Computed properties of Ca2Sn4BiSb3 (Pm)

This crystal was built from CaSn2Bi2 (Cmcm) by replacing 75% of the Bi by Sb in an ordered pattern.

VASP relaxed the cell in PBEsol, with PBE PAW potentials (Ca_sv, Sn_d, Sb, Bi_d), a 450 eV cutoff, Gaussian smearing of 0.1 eV. That geometry also served for the hybrid HSE06 (VASP).

Computing times, on virtual CPUs of a shared Intel Xeon server
Method | k-points | One run
PBEsol (VASP) | 7×7×3 | not given
r2SCAN (GPAW) | 7×7×3 | 6.2 min on 8 CPUs
MGGAC (VASP) | 7×7×3 | not given
HSE06 (VASP) | 8×8×4 | not given
One run is the wall time to compute the 10-atom cell from scratch, at fixed geometry with those k-points, plus any analysis of its bands, orbitals and charges, which differs between methods. HSE06 (VASP) takes its exact exchange from every second k-point along each axis.

The relaxed crystal lies within 0.1 Å of the higher symmetry Amm2. In a test of crystals so near a higher symmetry, about one in twenty had stopped over 1 meV per atom short of its minimum. HSE06 tends to make a metal's bands too wide and its moments too large, so a GGA is often nearer to measurement. The density of states is a broadened average over interpolated bands, and can be 20% or more from the value at the Fermi level itself. The k-mesh alone can make changes of about 3% in the density of states, so its trend here is hardly resolved.

{"space_group": "Pm (No. 6)", "abc_angstrom": [4.558, 4.564, 13.283], "angles": [90, 99.82, 90], "sites": [["Ca", "1a", 0.8453, 0, 0.6885], ["Ca", "1b", 0.1547, 0.5, 0.3112], ["Sn", "1a", 0.4523, 0, 0.8996], ["Sn", "1b", 0.5472, 0.5, 0.0997], ["Sn", "1a", 0.0474, 0, 0.0991], ["Sn", "1b", 0.9528, 0.5, 0.902], ["Sb", "1a", 0.6356, 0, 0.2726], ["Sb", "1b", 0.3644, 0.5, 0.7276], ["Sb", "1a", 0.251, 0, 0.5005], ["Bi", "1b", 0.7492, 0.5, 0.4991]]}

Method | Formation energy (eV/atom) | Volume per atom (Å³) | Density of states at E_F (states/eV per atom)
PBEsol | −0.360 | 27.22 | 0.38
HSE06 | n/a | n/a | 0.29

It has no band gap in PBEsol. It has none in HSE06 either. The machine-learned potential SevenNet-l3i5 has no result, as it relaxes the crystal to another structure.